Crystal record: Ce2GdO3 (P-3m1)

Ce2GdO3 was derived from Ce2LaO3 (P-3m1; itself made from CeO by substitution) by replacing La by Gd.

Method
The geometry is from PBEsol (420 eV cutoff) under symmetry constraints. Values from the machine-learned potential SevenNet-0 follow a separate relaxation.

Computing times, on virtual CPUs of a shared Intel Xeon (Granite Rapids) server
Method | k-points | One run
PBEsol | 11×11×4 | 2.3 min on 2 CPUs
SevenNet-0 | n/a | under 1 s on 1 CPU
One run is the wall time to compute the 6-atom cell from scratch, at fixed geometry with those k-points, plus any analysis of its bands, orbitals and charges, which differs between methods.

The density of states is a broadened average over interpolated bands, and can be 20% or more from the value at the Fermi level itself. The orbitals' densities at the program's own Fermi level add up to more than the PBEsol density of states. Two such values in three are over 10% too low, and some by half. PBEsol often misses the gap of magnetic compounds like this one. PBEsol: Without U the 4f levels lie too near the Fermi level. Bulk Ce2GdO3 was computed with parallel spins. At its relaxed geometry under PBEsol, the lower of two antiparallel starts ends within 15 meV per magnetic atom, so the true order is left open.

Structure
The crystal is trigonal (P-3m1). Its primitive cell in POSCAR format:
Ce2GdO3
1.0
1.7224 -2.9833 0
1.7224 2.9833 0
0 0 8.5262
O Gd Ce
3 1 2
Direct
0 0 0
0.3333 0.6667 0.3438
0.6667 0.3333 0.6562
0 0 0.5
0.3333 0.6667 0.8331
0.6667 0.3333 0.1669

Stability
At 0 K, PBEsol finds no imaginary vibration at the zone centre.

Properties
Property | PBEsol | SevenNet-0
Formation energy (eV/atom) | −2.951 | −2.908
Spin moment per atom (μB) | 1.11 | n/a
Volume per atom (Å³) | 14.60 | 15.14
Bulk modulus (GPa) | 161 | 166
Density of states at E_F (states/eV per atom) | 1.05 | n/a
Shear modulus (GPa) | 91 | 59
Debye temperature from elasticity (K) | 425 | 349
Highest phonon at Γ (cm⁻¹) | 401 | 394

It has no band gap in PBEsol, and the states at the Fermi level are mainly Ce f.